Relaxed structures: CdS

One point defect at a time was put into CdS: S vacancy; Cd-on-S antisite; Cd vacancy. The perfect cell has 32 atoms. Its lattice was held, and the atoms relaxed.

A neutral Cd-on-S antisite in CdS (Fm-3m), 32-atom cell, relaxed in PBEsol (VASP):
{"group": "Im-3m", "cell": {"a": 10.811}, "sites": [["Cd", "2a", 0, 0, 0], ["Cd", "8c", 0.25, 0.25, 0.25], ["Cd", "12d", 0, 0.25, 0.5], ["Cd", "12e", 0, 0, 0.2641], ["S", "6b", 0, 0, 0.5], ["S", "24h", 0, 0.2486, 0.2486]]}
